Relaxed structures: In2Ga2PSbAs2

Hydrostatic pressure was applied to In2Ga2PSbAs2. The atoms and the lattice relaxed at each pressure.

In2Ga2PSbAs2 (C2), relaxed in PBEsol (GPAW):
{"group": "C2", "cell": {"a": 13.155, "b": 5.951, "c": 5.952, "beta": 116.43}, "sites": [["As", "4c", 0.2499, 0.999, 0.7275], ["Ga", "4c", 0.1269, 0.7344, 0.3946], ["In", "4c", 0.1268, 0.2679, 0.8614], ["P", "2b", 0, 0.5214, 0.5], ["Sb", "2a", 0, 0.9759, 0]]}

In2Ga2PSbAs2 (C2), relaxed in PBE+D3 (CP2K):
{"group": "C2", "cell": {"a": 13.264, "b": 6.011, "c": 6.013, "beta": 116.39}, "sites": [["As", "4c", 0.2499, 0.4994, 0.275], ["Ga", "4c", 0.126, 0.7336, 0.3962], ["In", "4c", 0.1274, 0.2683, 0.8619], ["P", "2b", 0, 0.5222, 0.5], ["Sb", "2a", 0, 0.9752, 0]]}

In2Ga2PSbAs2 (C2), at 2 GPa, relaxed in PBE (VASP):
{"group": "C2", "cell": {"a": 13.157, "b": 5.968, "c": 5.97, "beta": 116.37}, "sites": [["As", "4c", 0.2499, 0.9992, 0.7252], ["Ga", "4c", 0.1269, 0.7335, 0.3964], ["In", "4c", 0.1268, 0.2688, 0.8614], ["P", "2b", 0, 0.5236, 0.5], ["Sb", "2a", 0, 0.9737, 0]]}

In2Ga2PSbAs2 (C2), at 2 GPa, relaxed in PBEsol (GPAW):
{"group": "C2", "cell": {"a": 13.018, "b": 5.892, "c": 5.893, "beta": 116.42}, "sites": [["As", "4c", 0.2499, 0.999, 0.7273], ["Ga", "4c", 0.127, 0.7344, 0.3949], ["In", "4c", 0.1269, 0.2681, 0.8615], ["P", "2b", 0, 0.5214, 0.5], ["Sb", "2a", 0, 0.9755, 0]]}

In2Ga2PSbAs2 (C2), at 2 GPa, relaxed in PBE+D3 (CP2K):
{"group": "C2", "cell": {"a": 13.11, "b": 5.944, "c": 5.947, "beta": 116.36}, "sites": [["As", "4c", 0.2499, 0.4995, 0.2751], ["Ga", "4c", 0.1263, 0.7336, 0.397], ["In", "4c", 0.1273, 0.2687, 0.862], ["P", "2b", 0, 0.5223, 0.5], ["Sb", "2a", 0, 0.974, 0]]}

In2Ga2PSbAs2 (C2), at 4 GPa, relaxed in PBE (VASP):
{"group": "C2", "cell": {"a": 13.02, "b": 5.91, "c": 5.912, "beta": 116.37}, "sites": [["As", "4c", 0.2499, 0.9994, 0.7248], ["Ga", "4c", 0.127, 0.7334, 0.3969], ["In", "4c", 0.1268, 0.269, 0.8617], ["P", "2b", 0, 0.5235, 0.5], ["Sb", "2a", 0, 0.9729, 0]]}

In2Ga2PSbAs2 (C2), at 4 GPa, relaxed in PBEsol (GPAW):
{"group": "C2", "cell": {"a": 12.899, "b": 5.84, "c": 5.842, "beta": 116.41}, "sites": [["As", "4c", 0.2499, 0.9992, 0.7272], ["Ga", "4c", 0.1271, 0.7343, 0.3953], ["In", "4c", 0.1269, 0.2684, 0.8617], ["P", "2b", 0, 0.5212, 0.5], ["Sb", "2a", 0, 0.975, 0]]}

In2Ga2PSbAs2 (C2), at 4 GPa, relaxed in PBE+D3 (CP2K):
{"group": "C2", "cell": {"a": 12.982, "b": 5.889, "c": 5.892, "beta": 116.37}, "sites": [["As", "4c", 0.2499, 0.5001, 0.2754], ["Ga", "4c", 0.1265, 0.7335, 0.3981], ["In", "4c", 0.1272, 0.2689, 0.8626], ["P", "2b", 0, 0.5221, 0.5], ["Sb", "2a", 0, 0.973, 0]]}

In2Ga2PSbAs2 (C2), at 6 GPa, relaxed in PBE (VASP):
{"group": "C2", "cell": {"a": 12.899, "b": 5.859, "c": 5.862, "beta": 116.38}, "sites": [["As", "4c", 0.2498, 0.9995, 0.7245], ["Ga", "4c", 0.127, 0.7333, 0.3973], ["In", "4c", 0.1269, 0.2693, 0.862], ["P", "2b", 0, 0.5235, 0.5], ["Sb", "2a", 0, 0.9724, 0]]}

In2Ga2PSbAs2 (C2), at 6 GPa, relaxed in PBEsol (GPAW):
{"group": "C2", "cell": {"a": 12.792, "b": 5.796, "c": 5.797, "beta": 116.41}, "sites": [["As", "4c", 0.2498, 0.9994, 0.727], ["Ga", "4c", 0.1272, 0.7343, 0.3958], ["In", "4c", 0.1269, 0.2685, 0.8619], ["P", "2b", 0, 0.5211, 0.5], ["Sb", "2a", 0, 0.9745, 0]]}

In2Ga2PSbAs2 (C2), at 6 GPa, relaxed in PBE+D3 (CP2K):
{"group": "C2", "cell": {"a": 12.867, "b": 5.842, "c": 5.843, "beta": 116.38}, "sites": [["As", "4c", 0.2499, 0.9991, 0.7244], ["Ga", "4c", 0.1267, 0.7331, 0.3968], ["In", "4c", 0.1273, 0.2693, 0.8615], ["P", "2b", 0, 0.5233, 0.5], ["Sb", "2a", 0, 0.9736, 0]]}
